Relaxed structures: TaNbC2

In TaNbC2, every Ta atom was replaced by Ti, V or Hf. Each began in the structure of TaNbC2, and the atoms and the lattice relaxed within its symmetry.

TaNbC2 (P-6m2), relaxed in rMS-RPBEl (VASP):
{"group": "P-6m2", "cell": {"a": 3.704, "c": 4.414}, "sites": [["C", "1c", "1/3", "2/3", 0], ["C", "1f", "2/3", "1/3", 0.5], ["Nb", "1e", "2/3", "1/3", 0], ["Ta", "1d", "1/3", "2/3", 0.5]]}

TaNbC2 (P-6m2), relaxed in HISS (our DFT code):
{"group": "P-6m2", "cell": {"a": 3.672, "c": 4.399}, "sites": [["C", "1c", "1/3", "2/3", 0], ["C", "1f", "2/3", "1/3", 0.5], ["Nb", "1e", "2/3", "1/3", 0], ["Ta", "1d", "1/3", "2/3", 0.5]]}

TiNbC2 (P-6m2), relaxed in r2SCAN (our DFT code):
{"group": "P-6m2", "cell": {"a": 3.657, "c": 4.363}, "sites": [["C", "1c", "1/3", "2/3", 0], ["C", "1f", "2/3", "1/3", 0.5], ["Nb", "1e", "2/3", "1/3", 0], ["Ti", "1d", "1/3", "2/3", 0.5]]}

TiNbC2 (P-6m2), relaxed in LDA (VASP):
{"group": "P-6m2", "cell": {"a": 3.614, "c": 4.308}, "sites": [["C", "1c", "1/3", "2/3", 0], ["C", "1f", "2/3", "1/3", 0.5], ["Nb", "1e", "2/3", "1/3", 0], ["Ti", "1d", "1/3", "2/3", 0.5]]}

TiNbC2 (P-6m2), relaxed in rMS-RPBEl (VASP):
{"group": "P-6m2", "cell": {"a": 3.667, "c": 4.364}, "sites": [["C", "1c", "1/3", "2/3", 0], ["C", "1f", "2/3", "1/3", 0.5], ["Nb", "1e", "2/3", "1/3", 0], ["Ti", "1d", "1/3", "2/3", 0.5]]}

TiNbC2 (P-6m2), relaxed in r2SCAN+SOC (our DFT code):
{"group": "P-6m2", "cell": {"a": 3.656, "c": 4.363}, "sites": [["C", "1c", "1/3", "2/3", 0], ["C", "1f", "2/3", "1/3", 0.5], ["Nb", "1e", "2/3", "1/3", 0], ["Ti", "1d", "1/3", "2/3", 0.5]]}

TiNbC2 (P-6m2), relaxed in HSE06 (our DFT code):
{"group": "P-6m2", "cell": {"a": 3.638, "c": 4.336}, "sites": [["C", "1c", "1/3", "2/3", 0], ["C", "1f", "2/3", "1/3", 0.5], ["Nb", "1e", "2/3", "1/3", 0], ["Ti", "1d", "1/3", "2/3", 0.5]]}

TiNbC2 (P-6m2), relaxed in HISS (our DFT code):
{"group": "P-6m2", "cell": {"a": 3.628, "c": 4.322}, "sites": [["C", "1c", "1/3", "2/3", 0], ["C", "1f", "2/3", "1/3", 0.5], ["Nb", "1e", "2/3", "1/3", 0], ["Ti", "1d", "1/3", "2/3", 0.5]]}

VNbC2 (P-6m2), relaxed in r2SCAN (our DFT code):
{"group": "P-6m2", "cell": {"a": 3.593, "c": 4.274}, "sites": [["C", "1c", "1/3", "2/3", 0], ["C", "1f", "2/3", "1/3", 0.5], ["Nb", "1e", "2/3", "1/3", 0], ["V", "1d", "1/3", "2/3", 0.5]]}

VNbC2 (P-6m2), relaxed in LDA (VASP):
{"group": "P-6m2", "cell": {"a": 3.555, "c": 4.217}, "sites": [["C", "1c", "1/3", "2/3", 0], ["C", "1f", "2/3", "1/3", 0.5], ["Nb", "1e", "2/3", "1/3", 0], ["V", "1d", "1/3", "2/3", 0.5]]}

VNbC2 (P-6m2), relaxed in rMS-RPBEl (VASP):
{"group": "P-6m2", "cell": {"a": 3.603, "c": 4.272}, "sites": [["C", "1c", "1/3", "2/3", 0], ["C", "1f", "2/3", "1/3", 0.5], ["Nb", "1e", "2/3", "1/3", 0], ["V", "1d", "1/3", "2/3", 0.5]]}

VNbC2 (P-6m2), relaxed in r2SCAN+SOC (our DFT code):
{"group": "P-6m2", "cell": {"a": 3.593, "c": 4.274}, "sites": [["C", "1c", "1/3", "2/3", 0], ["C", "1f", "2/3", "1/3", 0.5], ["Nb", "1e", "2/3", "1/3", 0], ["V", "1d", "1/3", "2/3", 0.5]]}

VNbC2 (P-6m2), relaxed in HSE06 (our DFT code):
{"group": "P-6m2", "cell": {"a": 3.567, "c": 4.248}, "sites": [["C", "1c", "1/3", "2/3", 0], ["C", "1f", "2/3", "1/3", 0.5], ["Nb", "1e", "2/3", "1/3", 0], ["V", "1d", "1/3", "2/3", 0.5]]}

VNbC2 (P-6m2), relaxed in HISS (our DFT code):
{"group": "P-6m2", "cell": {"a": 3.553, "c": 4.234}, "sites": [["C", "1c", "1/3", "2/3", 0], ["C", "1f", "2/3", "1/3", 0.5], ["Nb", "1e", "2/3", "1/3", 0], ["V", "1d", "1/3", "2/3", 0.5]]}

HfNbC2 (P-6m2), relaxed in r2SCAN (our DFT code):
{"group": "P-6m2", "cell": {"a": 3.768, "c": 4.519}, "sites": [["C", "1c", "1/3", "2/3", 0], ["C", "1f", "2/3", "1/3", 0.5], ["Hf", "1d", "1/3", "2/3", 0.5], ["Nb", "1e", "2/3", "1/3", 0]]}

HfNbC2 (P-6m2), relaxed in PBEsol (our DFT code):
{"group": "P-6m2", "cell": {"a": 3.747, "c": 4.486}, "sites": [["C", "1c", "1/3", "2/3", 0], ["C", "1f", "2/3", "1/3", 0.5], ["Hf", "1d", "1/3", "2/3", 0.5], ["Nb", "1e", "2/3", "1/3", 0]]}

HfNbC2 (P-6m2), relaxed in LDA (VASP):
{"group": "P-6m2", "cell": {"a": 3.725, "c": 4.465}, "sites": [["C", "1c", "1/3", "2/3", 0], ["C", "1f", "2/3", "1/3", 0.5], ["Hf", "1d", "1/3", "2/3", 0.5], ["Nb", "1e", "2/3", "1/3", 0]]}

HfNbC2 (P-6m2), relaxed in rMS-RPBEl (VASP):
{"group": "P-6m2", "cell": {"a": 3.769, "c": 4.513}, "sites": [["C", "1c", "1/3", "2/3", 0], ["C", "1f", "2/3", "1/3", 0.5], ["Hf", "1d", "1/3", "2/3", 0.5], ["Nb", "1e", "2/3", "1/3", 0]]}

HfNbC2 (P-6m2), relaxed in r2SCAN+SOC (our DFT code):
{"group": "P-6m2", "cell": {"a": 3.766, "c": 4.517}, "sites": [["C", "1c", "1/3", "2/3", 0], ["C", "1f", "2/3", "1/3", 0.5], ["Hf", "1d", "1/3", "2/3", 0.5], ["Nb", "1e", "2/3", "1/3", 0]]}

HfNbC2 (P-6m2), relaxed in HSE06 (our DFT code):
{"group": "P-6m2", "cell": {"a": 3.757, "c": 4.504}, "sites": [["C", "1c", "1/3", "2/3", 0], ["C", "1f", "2/3", "1/3", 0.5], ["Hf", "1d", "1/3", "2/3", 0.5], ["Nb", "1e", "2/3", "1/3", 0]]}

HfNbC2 (P-6m2), relaxed in HISS (our DFT code):
{"group": "P-6m2", "cell": {"a": 3.749, "c": 4.492}, "sites": [["C", "1c", "1/3", "2/3", 0], ["C", "1f", "2/3", "1/3", 0.5], ["Hf", "1d", "1/3", "2/3", 0.5], ["Nb", "1e", "2/3", "1/3", 0]]}

VNbC2 (P-6m2), held on the lattice of TaNbC2, relaxed in r2SCAN (our DFT code):
{"group": "P-6m2", "cell": {"a": 3.7, "c": 4.421}, "sites": [["C", "1c", "1/3", "2/3", 0], ["C", "1f", "2/3", "1/3", 0.5], ["Nb", "1e", "2/3", "1/3", 0], ["V", "1d", "1/3", "2/3", 0.5]]}

VNbC2 (P-6m2), held on the lattice of TaNbC2, relaxed in LDA (VASP):
{"group": "P-6m2", "cell": {"a": 3.667, "c": 4.373}, "sites": [["C", "1c", "1/3", "2/3", 0], ["C", "1f", "2/3", "1/3", 0.5], ["Nb", "1e", "2/3", "1/3", 0], ["V", "1d", "1/3", "2/3", 0.5]]}

VNbC2 (P-6m2), held on the lattice of TaNbC2, relaxed in rMS-RPBEl (VASP):
{"group": "P-6m2", "cell": {"a": 3.704, "c": 4.414}, "sites": [["C", "1c", "1/3", "2/3", 0], ["C", "1f", "2/3", "1/3", 0.5], ["Nb", "1e", "2/3", "1/3", 0], ["V", "1d", "1/3", "2/3", 0.5]]}

VNbC2 (P-6m2), held on the lattice of TaNbC2, relaxed in r2SCAN+SOC (our DFT code):
{"group": "P-6m2", "cell": {"a": 3.699, "c": 4.42}, "sites": [["C", "1c", "1/3", "2/3", 0], ["C", "1f", "2/3", "1/3", 0.5], ["Nb", "1e", "2/3", "1/3", 0], ["V", "1d", "1/3", "2/3", 0.5]]}

VNbC2 (P-6m2), held on the lattice of TaNbC2, relaxed in HSE06 (our DFT code):
{"group": "P-6m2", "cell": {"a": 3.683, "c": 4.408}, "sites": [["C", "1c", "1/3", "2/3", 0], ["C", "1f", "2/3", "1/3", 0.5], ["Nb", "1e", "2/3", "1/3", 0], ["V", "1d", "1/3", "2/3", 0.5]]}

VNbC2 (P-6m2), held on the lattice of TaNbC2, relaxed in HISS (our DFT code):
{"group": "P-6m2", "cell": {"a": 3.672, "c": 4.399}, "sites": [["C", "1c", "1/3", "2/3", 0], ["C", "1f", "2/3", "1/3", 0.5], ["Nb", "1e", "2/3", "1/3", 0], ["V", "1d", "1/3", "2/3", 0.5]]}
